Relaxed structures from a DFT study of Ti on Dy's site in Dy2O3 (Ia-3)

They can include metastable forms and reference structures, such as a clean host or a free molecule. Learned potentials proposed many of the starting structures, and made any amorphous part.

A periodic cell (Dy31O48Ti, charge -1, net moment 2 μB), relaxed in HSE06:
80
Lattice="0 0 -10.5989 0 10.5989 0 10.5989 0 0" pbc="T T T"
Dy 7.986 2.276 -10.597
Dy 2.619 2.961 -10.597
O 3.815 1.376 -9.554
O 6.801 3.925 -9.56
O 1.496 6.671 -9.564
O 9.119 9.241 -9.578
O 9.551 1.491 -9.235
O 1.045 3.816 -9.224
O 6.352 6.805 -9.237
O 4.254 9.107 -9.23
O 6.67 1.037 -9.103
O 3.928 4.254 -9.098
O 9.229 6.349 -9.109
O 1.361 9.575 -9.131
Dy 5.305 2.648 -8.295
Dy 0.007 7.996 -8.335
Dy 2.96 0.003 -7.981
Dy 2.305 5.306 -7.952
Dy 7.614 5.299 -7.961
Dy 8.331 10.595 -7.997
Dy 0 2.62 -7.639
Dy 5.301 7.96 -7.616
O 1.375 1.046 -6.786
O 9.233 4.247 -6.806
O 3.931 6.348 -6.801
O 6.676 9.56 -6.807
O 4.252 1.503 -6.672
O 6.348 3.8 -6.67
O 1.038 6.804 -6.681
O 9.562 9.101 -6.678
O 6.798 6.668 -6.351
O 3.793 9.234 -6.355
O 9.105 1.37 -6.345
O 1.501 3.929 -6.347
Dy -0.001 0 -5.302
Dy 5.298 0 -5.303
Dy 2.645 2.303 -5.293
Dy 7.958 2.984 -5.299
Dy 5.299 5.3 -5.301
Dy 10.598 5.298 -5.301
Dy 2.638 7.614 -5.306
Dy 7.95 8.294 -5.31
O 3.798 3.93 -4.254
O 9.096 6.669 -4.258
O 1.491 9.228 -4.258
O 6.803 1.365 -4.248
O 1.033 1.497 -3.926
O 9.558 3.793 -3.923
O 4.247 6.798 -3.934
O 6.344 9.097 -3.932
O 3.921 1.038 -3.797
O 6.666 4.249 -3.803
O 1.364 6.351 -3.797
O 9.222 9.553 -3.818
Dy 5.294 2.639 -2.987
Dy 10.596 7.978 -2.965
Dy 8.291 5.293 -2.653
Dy 2.265 0.004 -2.607
Dy 2.983 5.298 -2.644
Dy 7.636 10.595 -2.622
Dy 10.591 2.603 -2.269
Dy 5.293 7.949 -2.31
O 9.236 1.024 -1.472
O 1.368 4.25 -1.495
O 6.668 6.343 -1.505
O 3.927 9.56 -1.501
O 6.343 1.492 -1.374
O 4.245 3.793 -1.366
O 9.551 6.781 -1.379
O 1.046 9.107 -1.369
O 1.478 1.358 -1.026
O 9.099 3.927 -1.041
O 3.795 6.674 -1.045
O 6.781 9.222 -1.049
Dy 5.298 0 -0.002
Ti 10.597 0.001 -0.002
Dy 5.298 5.299 -0.002
Dy 10.598 5.299 -0.002
Dy 7.977 7.638 -0.007
Dy 2.61 8.322 -0.006

A periodic cell (Dy31O48Ti, charge +1), relaxed in DD-RSH-CAM:
80
Lattice="0 0 -10.5989 0 10.5989 0 10.5989 0 0" pbc="T T T"
Ti 0.002 0.014 -10.593
Dy 7.994 2.251 -10.572
Dy 2.633 2.969 -10.563
O 9.275 9.34 -9.772
O 3.834 1.378 -9.559
O 6.825 3.912 -9.562
O 1.493 6.721 -9.567
O 9.781 1.315 -9.349
O 1.253 9.777 -9.283
O 1.042 3.835 -9.223
O 6.359 6.817 -9.246
O 4.18 9.108 -9.241
O 6.722 1.036 -9.107
O 3.919 4.244 -9.106
O 9.237 6.416 -9.11
Dy 0.028 7.997 -8.351
Dy 5.32 2.655 -8.291
Dy 2.967 0.039 -7.968
Dy 7.622 5.315 -7.959
Dy 8.345 10.564 -7.999
Dy 2.308 5.323 -7.945
Dy 0.038 2.635 -7.631
Dy 5.283 7.956 -7.626
O 1.377 1.043 -6.765
O 9.242 4.238 -6.82
O 3.919 6.36 -6.79
O 6.685 9.559 -6.83
O 4.244 1.495 -6.68
O 6.359 3.812 -6.682
O 1.039 6.826 -6.689
O 9.564 9.104 -6.722
O 9.106 1.361 -6.422
O 1.494 3.921 -6.357
O 6.784 6.678 -6.363
O 3.779 9.243 -6.364
Dy 10.597 0 -5.301
Dy 2.655 2.309 -5.278
Dy 7.954 2.975 -5.318
Dy 5.298 5.299 -5.303
Dy 10.597 5.301 -5.302
Dy 2.642 7.623 -5.285
Dy 7.942 8.287 -5.325
Dy 5.298 10.598 -5.301
O 6.817 1.354 -4.242
O 3.811 3.92 -4.241
O 9.1 6.676 -4.247
O 1.491 9.239 -4.186
O 1.034 1.494 -3.878
O 9.558 3.772 -3.915
O 4.238 6.785 -3.923
O 6.354 9.101 -3.925
O 3.912 1.039 -3.775
O 6.677 4.238 -3.816
O 1.354 6.359 -3.783
O 9.22 9.554 -3.836
Dy 5.315 2.642 -2.979
Dy 10.562 7.965 -2.969
Dy 8.286 5.276 -2.658
Dy 2.249 0.028 -2.604
Dy 2.974 5.284 -2.645
Dy 7.629 10.561 -2.636
Dy 10.564 2.602 -2.254
Dy 5.274 7.944 -2.313
O 1.36 4.179 -1.495
O 6.675 6.354 -1.5
O 3.879 9.566 -1.497
O 6.417 1.493 -1.363
O 4.237 3.781 -1.358
O 9.553 6.764 -1.381
O 9.34 0.824 -1.322
O 0.831 9.274 -1.263
O 9.102 3.878 -1.036
O 3.771 6.686 -1.043
O 6.763 9.22 -1.047
O 1.315 1.253 -0.819
Dy 5.299 5.299 -0.003
Dy 10.598 5.299 -0.003
Dy 7.964 7.631 -0.039
Dy 2.599 8.347 -0.036
Dy 5.299 10.598 -0.002

A periodic cell (Dy31O48Ti, net moment 1 μB), relaxed in DD-RSH-CAM:
80
Lattice="0 0 -10.5989 0 10.5989 0 10.5989 0 0" pbc="T T T"
Dy 7.994 2.258 -10.579
Dy 2.622 2.964 -10.579
O 9.212 9.297 -9.677
O 3.825 1.375 -9.559
O 6.815 3.919 -9.556
O 1.497 6.698 -9.566
O 9.67 1.389 -9.296
O 1.041 3.826 -9.226
O 6.358 6.814 -9.241
O 4.213 9.107 -9.235
O 1.301 9.675 -9.217
O 6.696 1.035 -9.103
O 3.923 4.249 -9.104
O 9.231 6.384 -9.109
Dy 5.31 2.651 -8.294
Dy 0.02 7.995 -8.344
Dy 2.963 0.023 -7.978
Dy 7.616 5.31 -7.957
Dy 8.34 10.578 -7.997
Dy 2.305 5.311 -7.95
Dy 0.021 2.624 -7.637
Dy 5.288 7.955 -7.62
O 1.374 1.042 -6.775
O 9.237 4.239 -6.816
O 3.923 6.352 -6.794
O 6.678 9.554 -6.819
O 4.248 1.497 -6.677
O 6.351 3.807 -6.677
O 1.044 6.817 -6.682
O 9.562 9.101 -6.701
O 9.106 1.366 -6.386
O 1.497 3.925 -6.351
O 6.79 6.674 -6.355
O 3.783 9.238 -6.362
Dy 5.298 -0.001 -5.301
Dy 10.597 0 -5.302
Dy 2.651 2.306 -5.29
Dy 7.953 2.981 -5.312
Dy 5.298 5.299 -5.302
Dy 10.597 5.299 -5.302
Dy 2.643 7.617 -5.292
Dy 7.946 8.292 -5.315
O 9.099 6.674 -4.252
O 6.813 1.36 -4.242
O 3.806 3.924 -4.248
O 1.491 9.232 -4.218
O 1.034 1.498 -3.903
O 9.553 3.782 -3.922
O 4.246 6.791 -3.927
O 6.349 9.101 -3.927
O 3.918 1.045 -3.785
O 6.673 4.246 -3.81
O 1.36 6.358 -3.788
O 9.222 9.556 -3.828
Dy 5.309 2.644 -2.984
Dy 10.577 7.974 -2.967
Dy 8.291 5.286 -2.654
Dy 2.256 0.02 -2.607
Dy 2.981 5.289 -2.647
Dy 7.633 10.576 -2.626
Dy 10.576 2.603 -2.26
Dy 5.285 7.947 -2.309
O 1.365 4.214 -1.495
O 6.673 6.35 -1.5
O 3.9 9.564 -1.5
O 9.296 0.923 -1.387
O 6.384 1.491 -1.369
O 4.238 3.784 -1.363
O 9.555 6.773 -1.379
O 0.926 9.209 -1.308
O 9.1 3.9 -1.038
O 3.781 6.679 -1.047
O 6.772 9.223 -1.045
O 1.385 1.302 -0.927
Dy 5.298 -0.001 -0.002
Ti 10.597 0 -0.002
Dy 5.298 5.299 -0.003
Dy 10.598 5.299 -0.003
Dy 7.974 7.634 -0.024
Dy 2.603 8.341 -0.026

A periodic cell (Dy31O48Ti, charge -1, net moment 2 μB), relaxed in DD-RSH-CAM:
80
Lattice="0 0 -10.5989 0 10.5989 0 10.5989 0 0" pbc="T T T"
O 3.815 1.378 -9.551
O 6.801 3.921 -9.559
O 1.494 6.672 -9.562
O 9.116 9.232 -9.576
O 9.559 1.488 -9.233
O 1.049 3.815 -9.223
O 6.351 6.801 -9.234
O 4.253 9.108 -9.229
O 6.673 1.039 -9.105
O 3.928 4.252 -9.099
O 9.227 6.348 -9.111
O 1.364 9.573 -9.122
Dy 5.306 2.648 -8.295
Dy 0.005 7.997 -8.336
Dy 2.963 -0.001 -7.979
Dy 2.306 5.308 -7.953
Dy 7.613 5.298 -7.961
Dy 8.332 10.592 -8
Dy 10.596 2.625 -7.634
Dy 5.301 7.96 -7.616
O 1.376 1.049 -6.787
O 9.23 4.246 -6.803
O 3.929 6.35 -6.798
O 6.678 9.557 -6.805
O 4.25 1.501 -6.673
O 6.351 3.802 -6.671
O 1.039 6.802 -6.682
O 9.559 9.103 -6.677
O 6.796 6.669 -6.353
O 3.797 9.232 -6.356
O 9.106 1.37 -6.348
O 1.5 3.929 -6.349
Dy -0.001 0 -5.302
Dy 5.298 0 -5.303
Dy 2.645 2.304 -5.293
Dy 7.958 2.984 -5.298
Dy 5.299 5.3 -5.301
Dy 10.598 5.299 -5.302
Dy 2.638 7.615 -5.307
Dy 7.95 8.293 -5.309
O 3.8 3.929 -4.252
O 9.097 6.669 -4.256
O 1.49 9.228 -4.255
O 6.799 1.367 -4.248
O 1.036 1.496 -3.927
O 9.556 3.795 -3.921
O 4.245 6.797 -3.933
O 6.346 9.099 -3.931
O 3.919 1.04 -3.8
O 6.667 4.247 -3.805
O 1.367 6.352 -3.801
O 9.22 9.549 -3.818
Dy 5.294 2.639 -2.987
Dy -0.001 7.974 -2.969
Dy 8.29 5.292 -2.652
Dy 2.264 0.007 -2.604
Dy 7.633 0 -2.625
Dy 2.984 5.299 -2.643
Dy 10.592 2.601 -2.268
Dy 5.292 7.95 -2.31
O 9.233 1.026 -1.481
O 1.369 4.251 -1.493
O 6.669 6.345 -1.503
O 3.924 9.559 -1.499
O 6.343 1.491 -1.375
O 4.245 3.798 -1.369
O 9.548 6.782 -1.381
O 1.039 9.11 -1.371
O 6.781 9.221 -1.053
O 1.481 1.366 -1.028
O 9.102 3.926 -1.042
O 3.795 6.677 -1.045
Dy 5.298 0 -0.002
Ti 10.596 0 -0.002
Dy 7.991 2.271 0
Dy 2.624 2.964 -0.003
Dy 5.298 5.299 -0.002
Dy 10.598 5.299 -0.002
Dy 7.972 7.635 -0.003
Dy 2.605 8.327 -0.004
